Relaxed structures: YScSn

In YScSn, every Sn atom was replaced by Si, Ga or Sb. Each began in the structure of YScSn, and the atoms and the lattice relaxed within its symmetry.

YScSn (P4/nmm), relaxed in vdW-DF-cx (VASP):
{"group": "P4/nmm", "origin": 2, "cell": {"a": 4.358, "c": 8.089}, "sites": [["Sc", "2a", 0.25, 0.75, 0], ["Sn", "2c", 0.25, 0.25, 0.2633], ["Y", "2c", 0.25, 0.25, 0.6535]]}

YScSn (P4/nmm), relaxed in SCAN (VASP):
{"group": "P4/nmm", "origin": 2, "cell": {"a": 4.388, "c": 8.137}, "sites": [["Sc", "2a", 0.25, 0.75, 0], ["Sn", "2c", 0.25, 0.25, 0.2627], ["Y", "2c", 0.25, 0.25, 0.654]]}

YScSn (P4/nmm), relaxed in mBEEF (VASP):
{"group": "P4/nmm", "origin": 2, "cell": {"a": 4.394, "c": 8.179}, "sites": [["Sc", "2a", 0.25, 0.75, 0], ["Sn", "2c", 0.25, 0.25, 0.2634], ["Y", "2c", 0.25, 0.25, 0.654]]}

YScSn (P4/nmm), relaxed in HSE06 (our DFT code):
{"group": "P4/nmm", "origin": 2, "cell": {"a": 4.413, "c": 8.141}, "sites": [["Sc", "2a", 0.25, 0.75, 0], ["Sn", "2c", 0.25, 0.25, 0.262], ["Y", "2c", 0.25, 0.25, 0.6552]]}

YScSn (P4/nmm), relaxed in HSEsol (our DFT code):
{"group": "P4/nmm", "origin": 2, "cell": {"a": 4.371, "c": 8.075}, "sites": [["Sc", "2a", 0.25, 0.75, 0], ["Sn", "2c", 0.25, 0.25, 0.2618], ["Y", "2c", 0.25, 0.25, 0.6546]]}

YScSn (P4/nmm), relaxed in LDA (CP2K):
{"group": "P4/nmm", "origin": 2, "cell": {"a": 4.302, "c": 7.998}, "sites": [["Sc", "2a", 0.25, 0.75, 0], ["Sn", "2c", 0.25, 0.25, 0.2625], ["Y", "2c", 0.25, 0.25, 0.6526]]}

YScSi (P4/nmm), relaxed in PBEsol (our DFT code):
{"group": "P4/nmm", "origin": 2, "cell": {"a": 4.148, "c": 7.702}, "sites": [["Sc", "2a", 0.25, 0.75, 0], ["Si", "2c", 0.25, 0.25, 0.2551], ["Y", "2c", 0.25, 0.25, 0.6463]]}

YScSi (P4/nmm), relaxed in vdW-DF-cx (VASP):
{"group": "P4/nmm", "origin": 2, "cell": {"a": 4.154, "c": 7.724}, "sites": [["Sc", "2a", 0.25, 0.75, 0], ["Si", "2c", 0.25, 0.25, 0.2562], ["Y", "2c", 0.25, 0.25, 0.6462]]}

YScSi (P4/nmm), relaxed in SCAN (VASP):
{"group": "P4/nmm", "origin": 2, "cell": {"a": 4.189, "c": 7.757}, "sites": [["Sc", "2a", 0.25, 0.75, 0], ["Si", "2c", 0.25, 0.25, 0.2555], ["Y", "2c", 0.25, 0.25, 0.6459]]}

YScSi (P4/nmm), relaxed in mBEEF (VASP):
{"group": "P4/nmm", "origin": 2, "cell": {"a": 4.208, "c": 7.784}, "sites": [["Sc", "2a", 0.25, 0.75, 0], ["Si", "2c", 0.25, 0.25, 0.2563], ["Y", "2c", 0.25, 0.25, 0.6484]]}

YScSi (P4/nmm), relaxed in HSE06 (our DFT code):
{"group": "P4/nmm", "origin": 2, "cell": {"a": 4.196, "c": 7.762}, "sites": [["Sc", "2a", 0.25, 0.75, 0], ["Si", "2c", 0.25, 0.25, 0.2549], ["Y", "2c", 0.25, 0.25, 0.6479]]}

YScSi (P4/nmm), relaxed in HSEsol (our DFT code):
{"group": "P4/nmm", "origin": 2, "cell": {"a": 4.161, "c": 7.712}, "sites": [["Sc", "2a", 0.25, 0.75, 0], ["Si", "2c", 0.25, 0.25, 0.2548], ["Y", "2c", 0.25, 0.25, 0.6476]]}

YScSi (P4/nmm), relaxed in LDA (CP2K):
{"group": "P4/nmm", "origin": 2, "cell": {"a": 4.097, "c": 7.64}, "sites": [["Sc", "2a", 0.25, 0.75, 0], ["Si", "2c", 0.25, 0.25, 0.2561], ["Y", "2c", 0.25, 0.25, 0.6459]]}

YScGa (P4/nmm), relaxed in vdW-DF-cx (VASP):
{"group": "P4/nmm", "origin": 2, "cell": {"a": 4.249, "c": 7.732}, "sites": [["Ga", "2c", 0.25, 0.25, 0.2544], ["Sc", "2a", 0.25, 0.75, 0], ["Y", "2c", 0.25, 0.25, 0.6437]]}

YScGa (P4/nmm), relaxed in SCAN (VASP):
{"group": "P4/nmm", "origin": 2, "cell": {"a": 4.259, "c": 7.876}, "sites": [["Ga", "2c", 0.25, 0.25, 0.2536], ["Sc", "2a", 0.25, 0.75, 0], ["Y", "2c", 0.25, 0.25, 0.6425]]}

YScGa (P4/nmm), relaxed in mBEEF (VASP):
{"group": "P4/nmm", "origin": 2, "cell": {"a": 4.291, "c": 7.955}, "sites": [["Ga", "2c", 0.25, 0.25, 0.2558], ["Sc", "2a", 0.25, 0.75, 0], ["Y", "2c", 0.25, 0.25, 0.6455]]}

YScGa (P4/nmm), relaxed in HSE06 (our DFT code):
{"group": "P4/nmm", "origin": 2, "cell": {"a": 4.279, "c": 7.951}, "sites": [["Ga", "2c", 0.25, 0.25, 0.2529], ["Sc", "2a", 0.25, 0.75, 0], ["Y", "2c", 0.25, 0.25, 0.6451]]}

YScGa (P4/nmm), relaxed in HSEsol (our DFT code):
{"group": "P4/nmm", "origin": 2, "cell": {"a": 4.235, "c": 7.882}, "sites": [["Ga", "2c", 0.25, 0.25, 0.2529], ["Sc", "2a", 0.25, 0.75, 0], ["Y", "2c", 0.25, 0.25, 0.6445]]}

YScGa (P4/nmm), relaxed in LDA (CP2K):
{"group": "P4/nmm", "origin": 2, "cell": {"a": 4.203, "c": 7.561}, "sites": [["Ga", "2c", 0.25, 0.25, 0.2535], ["Sc", "2a", 0.25, 0.75, 0], ["Y", "2c", 0.25, 0.25, 0.6431]]}

YScSb (P4/nmm), relaxed in vdW-DF-cx (VASP):
{"group": "P4/nmm", "origin": 2, "cell": {"a": 4.294, "c": 8.107}, "sites": [["Sb", "2c", 0.25, 0.25, 0.2653], ["Sc", "2a", 0.25, 0.75, 0], ["Y", "2c", 0.25, 0.25, 0.6507]]}

YScSb (P4/nmm), relaxed in SCAN (VASP):
{"group": "P4/nmm", "origin": 2, "cell": {"a": 4.325, "c": 8.157}, "sites": [["Sb", "2c", 0.25, 0.25, 0.2647], ["Sc", "2a", 0.25, 0.75, 0], ["Y", "2c", 0.25, 0.25, 0.6497]]}

YScSb (P4/nmm), relaxed in mBEEF (VASP):
{"group": "P4/nmm", "origin": 2, "cell": {"a": 4.33, "c": 8.175}, "sites": [["Sb", "2c", 0.25, 0.25, 0.2656], ["Sc", "2a", 0.25, 0.75, 0], ["Y", "2c", 0.25, 0.25, 0.6508]]}

YScSb (P4/nmm), relaxed in HSE06 (our DFT code):
{"group": "P4/nmm", "origin": 2, "cell": {"a": 4.328, "c": 8.15}, "sites": [["Sb", "2c", 0.25, 0.25, 0.2657], ["Sc", "2a", 0.25, 0.75, 0], ["Y", "2c", 0.25, 0.25, 0.6506]]}

YScSb (P4/nmm), relaxed in HSEsol (our DFT code):
{"group": "P4/nmm", "origin": 2, "cell": {"a": 4.287, "c": 8.085}, "sites": [["Sb", "2c", 0.25, 0.25, 0.2653], ["Sc", "2a", 0.25, 0.75, 0], ["Y", "2c", 0.25, 0.25, 0.6502]]}

YScSb (P4/nmm), relaxed in LDA (CP2K):
{"group": "P4/nmm", "origin": 2, "cell": {"a": 4.237, "c": 8.008}, "sites": [["Sb", "2c", 0.25, 0.25, 0.2641], ["Sc", "2a", 0.25, 0.75, 0], ["Y", "2c", 0.25, 0.25, 0.6499]]}

YScGa (P4/nmm), held on the lattice of YScSn, relaxed in r2SCAN (our DFT code):
{"group": "P4/nmm", "origin": 2, "cell": {"a": 4.416, "c": 8.153}, "sites": [["Ga", "2c", 0.25, 0.25, 0.2505], ["Sc", "2a", 0.25, 0.75, 0], ["Y", "2c", 0.25, 0.25, 0.6493]]}

YScGa (P4/nmm), held on the lattice of YScSn, relaxed in PBEsol (our DFT code):
{"group": "P4/nmm", "origin": 2, "cell": {"a": 4.358, "c": 8.076}, "sites": [["Ga", "2c", 0.25, 0.25, 0.2506], ["Sc", "2a", 0.25, 0.75, 0], ["Y", "2c", 0.25, 0.25, 0.6482]]}

YScGa (P4/nmm), held on the lattice of YScSn, relaxed in vdW-DF-cx (VASP):
{"group": "P4/nmm", "origin": 2, "cell": {"a": 4.358, "c": 8.089}, "sites": [["Ga", "2c", 0.25, 0.25, 0.2519], ["Sc", "2a", 0.25, 0.75, 0], ["Y", "2c", 0.25, 0.25, 0.6477]]}

YScGa (P4/nmm), held on the lattice of YScSn, relaxed in SCAN (VASP):
{"group": "P4/nmm", "origin": 2, "cell": {"a": 4.388, "c": 8.137}, "sites": [["Ga", "2c", 0.25, 0.25, 0.2499], ["Sc", "2a", 0.25, 0.75, 0], ["Y", "2c", 0.25, 0.25, 0.6471]]}

YScGa (P4/nmm), held on the lattice of YScSn, relaxed in mBEEF (VASP):
{"group": "P4/nmm", "origin": 2, "cell": {"a": 4.393, "c": 8.18}, "sites": [["Ga", "2c", 0.25, 0.25, 0.2523], ["Sc", "2a", 0.25, 0.75, 0], ["Y", "2c", 0.25, 0.25, 0.6488]]}

YScGa (P4/nmm), held on the lattice of YScSn, relaxed in HSE06 (our DFT code):
{"group": "P4/nmm", "origin": 2, "cell": {"a": 4.413, "c": 8.141}, "sites": [["Ga", "2c", 0.25, 0.25, 0.2501], ["Sc", "2a", 0.25, 0.75, 0], ["Y", "2c", 0.25, 0.25, 0.6487]]}

YScGa (P4/nmm), held on the lattice of YScSn, relaxed in HSEsol (our DFT code):
{"group": "P4/nmm", "origin": 2, "cell": {"a": 4.371, "c": 8.077}, "sites": [["Ga", "2c", 0.25, 0.25, 0.25], ["Sc", "2a", 0.25, 0.75, 0], ["Y", "2c", 0.25, 0.25, 0.6482]]}

YScGa (P4/nmm), held on the lattice of YScSn, relaxed in LDA (CP2K):
{"group": "P4/nmm", "origin": 2, "cell": {"a": 4.302, "c": 7.998}, "sites": [["Ga", "2c", 0.25, 0.25, 0.2507], ["Sc", "2a", 0.25, 0.75, 0], ["Y", "2c", 0.25, 0.25, 0.6473]]}
